Y3AuAg2 (P-3m1)

This crystal was built from Y3IrAg2 (P-3m1) by replacing Ir by Au.

We optimised the atoms and lattice with plane-wave r2SCAN in our DFT code, keeping the symmetry. For comparison we relaxed it with the hybrid HSE06 (our DFT code).

Computing times, on virtual CPUs of a shared AMD EPYC server
Method | k-points | One run
r2SCAN (our DFT code) | 9×9×7 | 69 s on 1 CPU
LAK (VASP) | 9×9×7 | not given
HSE06 (our DFT code) | 7×7×6 | 46 s on 6 CPUs
One run is the wall time to compute the 6-atom cell from scratch, at fixed geometry with those k-points, plus any analysis of its bands, orbitals and charges, which differs between methods.

The plasma energy is the unscreened one, from the bands' slopes on the Fermi surface, which was sampled on a fine grid of its own, and not on the k-mesh. It is not the plasmon's energy, which is shifted by transitions between bands. Among metals that have been measured, Drude fits to optical data mostly come within 10% of such values for simple and noble metals. They are up to about 40% lower for transition metals and their compounds, and lower still for strongly correlated ones. The mean over directions is a root mean square. Spin-orbit coupling can matter with Au: in tests on metals with 5d elements, it lowered the plasma energy by 5% typically and 17% at most. The resistivity is only the part that phonons cause in a perfect, ordered crystal, by the Boltzmann equation with harmonic phonons and no thermal expansion. In tests, half of 74 compounds measured 1.1 to 2 times r2SCAN's value, or 1.2 to 2.1 times PBEsol's, in part from their defects. A quarter measured more, carbides often several times as much, and a few about a third less than was computed. Spin-orbit coupling is left out, and can matter with Au: in tests with Ta, W, Re, Ir and Pt, leaving it out put the resistivity 4 to 36% low. The mean over directions is the inverse of the mean conductivity, and is near a polycrystal's value. HSE06 tends to make a metal's bands too wide and its moments too large, so a GGA is often nearer to measurement.

data_Y3AuAg2
_symmetry_space_group_name_H-M 'P-3m1'
_symmetry_Int_Tables_number 164
_cell_length_a 5.099
_cell_length_b 5.099
_cell_length_c 6.263
_cell_angle_alpha 90
_cell_angle_beta 90
_cell_angle_gamma 120
loop_
_atom_site_label
_atom_site_fract_x
_atom_site_fract_y
_atom_site_fract_z
Y1 0 0 0
Y2 0.3333 0.6667 0.3426
Ag1 0.6667 0.3333 0.1493
Au1 0 0 0.5

At 0 K, r2SCAN finds no imaginary vibration in a supercell of 48 atoms.

Method | Formation energy (eV/atom) | Volume per atom (Å³) | Resistivity from phonons at 300 K (mean over directions), in μΩ cm | Drude plasma energy (mean over directions), in eV
r2SCAN | −0.550 | 23.50 | 26.1 | 4.72
HSE06 | −0.543 | 23.81 | n/a | n/a

It has no band gap in r2SCAN. It has none in HSE06 either. Local-orbital LDA in the program SIESTA disagrees on the volume per atom, giving 21.72 Å³.